Relaxed structures: V3Si

In V3Si, every Si atom was replaced by Ge, As or Sn. Each began in the structure of V3Si, and the atoms and the lattice relaxed within its symmetry.

V3Si (Pm-3n), relaxed in PBEsol (VASP):
{"group": "Pm-3n", "cell": {"a": 4.651}, "sites": [["Si", "2a", 0, 0, 0], ["V", "6c", 0, 0.5, 0.25]]}

V3Ge (Pm-3n), relaxed in PBEsol (VASP):
{"group": "Pm-3n", "cell": {"a": 4.706}, "sites": [["Ge", "2a", 0, 0, 0], ["V", "6c", 0, 0.5, 0.25]]}

V3As (Pm-3n), relaxed in PBEsol (VASP):
{"group": "Pm-3n", "cell": {"a": 4.676}, "sites": [["As", "2a", 0, 0, 0], ["V", "6c", 0, 0.5, 0.25]]}

V3As (Pm-3n), relaxed in LDA (GPAW):
{"group": "Pm-3n", "cell": {"a": 4.638}, "sites": [["As", "2a", 0, 0, 0], ["V", "6c", 0, 0.5, 0.25]]}

V3Sn (Pm-3n), relaxed in PBEsol (VASP):
{"group": "Pm-3n", "cell": {"a": 4.901}, "sites": [["Sn", "2a", 0, 0, 0], ["V", "6c", 0, 0.5, 0.25]]}

V3Ge (Pm-3n), held on the lattice of V3Si, spin-polarized, relaxed in PBEsol (VASP):
{"group": "Pm-3n", "cell": {"a": 4.651}, "sites": [["Ge", "2a", 0, 0, 0], ["V", "6c", 0, 0.5, 0.25]]}

V3Ge (Pm-3n), held on the lattice of V3Si, spin-polarized, relaxed in LDA (GPAW):
{"group": "Pm-3n", "cell": {"a": 4.614}, "sites": [["Ge", "2a", 0, 0, 0], ["V", "6c", 0, 0.5, 0.25]]}
